Relaxed structures: YGa2

In YGa2, every Y atom was replaced by Sr or La. Each began in the structure of YGa2, and the atoms and the lattice relaxed within its symmetry.

SrGa2 (P6/mmm), relaxed in PW91 (SIESTA):
{"group": "P6/mmm", "cell": {"a": 4.386, "c": 4.759}, "sites": [["Ga", "2d", "1/3", "2/3", 0.5], ["Sr", "1a", 0, 0, 0]]}

LaGa2 (P6/mmm), held on the lattice of YGa2, relaxed in PBEsol (VASP):
{"group": "P6/mmm", "cell": {"a": 4.159, "c": 4.042}, "sites": [["Ga", "2d", "1/3", "2/3", 0.5], ["La", "1a", 0, 0, 0]]}

LaGa2 (P6/mmm), held on the lattice of YGa2, relaxed in PW91 (SIESTA):
{"group": "P6/mmm", "cell": {"a": 4.224, "c": 4.123}, "sites": [["Ga", "2d", "1/3", "2/3", 0.5], ["La", "1a", 0, 0, 0]]}
